Crystal record: Nd3Pr5CoAl3 (P63mc)

The starting structure is that of Pr8CoGa3 (P63mc), with the Pr on one of its sites replaced by Nd, and Ga replaced by Al.

Method
VASP relaxed the atoms and the lattice in PBE, with PBE PAW potentials (Al, Co, Pr_3, Nd_3), a 520 eV cutoff, Gaussian smearing of 0.1 eV and 3×3×4 k-points along the computed cell's own vectors. The spins are collinear and spin–orbit coupling is left out, so no moment has an orbital part. An atom's moment is the part within a sphere round it, so the atoms' moments needn't add up to the cell's.

Computing times, on virtual CPUs of a shared Intel Xeon server
Method | k-points | Work | Runs | Total CPU time
PBE (VASP) | 3×3×4 | 1 cell of 24 atoms, relaxed | 4 | 3.5 h
A total includes any relaxation, mostly from another method's geometry, and further runs for band edges, spin states, other properties or references, whose cells and meshes can differ.

The 4f electrons of Pr are frozen in the core, as in Pr³⁺, so no computed moment includes theirs. By Hund's rules the free ion has 3.2 μB, from spin and orbit together, and a crystal's field can lower that. The 4f electrons of Nd are frozen in the core, as in Nd³⁺, so no computed moment includes theirs. By Hund's rules the free ion has 3.27 μB, from spin and orbit together, and a crystal's field can lower that. The PBE formation energy is against the pure elements, each relaxed by the same method, and has no fitted corrections. In a test on known compounds, such values lay typically 0.05 eV per atom from measured enthalpies, and over 0.18 in one case of ten. It doesn't show whether the crystal is stable against other compounds.

Results
Net spin moment of the 24-atom cell, without the 4f electrons of Pr and Nd: PBE gives 0.00 μB
Formation energy: PBE gives −0.204 eV/atom
Volume: PBE gives 28.77 Å³ per atom

In PBE the state given has no atom with a moment of 0.1 μB or more, and no gap or one of under 0.1 eV. Its spins started with sizes of 2.5 μB on Co. The crystal was first relaxed from a start with parallel spins, and one other pattern of signs was then tried at that geometry. That ended with much the same moments as the first. An order that wasn't tried may lie lower. The relaxation kept the symmetry of the atoms and their starting spins. Any distortions of under 0.02 Å were then averaged out.

Structure
The crystal is hexagonal (P63mc). Its 24-atom cell in POSCAR format:
Nd3Pr5CoAl3
1.0
10.6638 0 0
-5.3319 9.2352 0
0 0 7.0119
Al Co Pr Nd
6 2 10 6
Direct
0.8365 0.6731 0.0302
0.1635 0.8365 0.5302
0.6731 0.8365 0.5302
0.3269 0.1635 0.0302
0.8365 0.1635 0.0302
0.1635 0.3269 0.5302
0.6667 0.3333 0.5645
0.3333 0.6667 0.0645
0.6667 0.3333 0.1756
0.3333 0.6667 0.6756
0.5354 0.0707 0.7856
0.4646 0.5354 0.2856
0.0707 0.5354 0.2856
0.9293 0.4646 0.7856
0.5354 0.4646 0.7856
0.4646 0.9293 0.2856
0 0 0.7789
0 0 0.2789
0.827 0.6539 0.4989
0.173 0.827 0.9989
0.6539 0.827 0.9989
0.3461 0.173 0.4989
0.827 0.173 0.4989
0.173 0.3461 0.9989

Spin moments in μB, without the 4f electrons of Pr and Nd, in the same order of atoms:
PBE: 0.00 0.00 0.00 0.00 0.00 0.00 0.00 0.00 0.00 0.00 0.00 0.00 0.00 0.00 0.00 0.00 0.00 0.00 0.00 0.00 0.00 0.00 0.00 0.00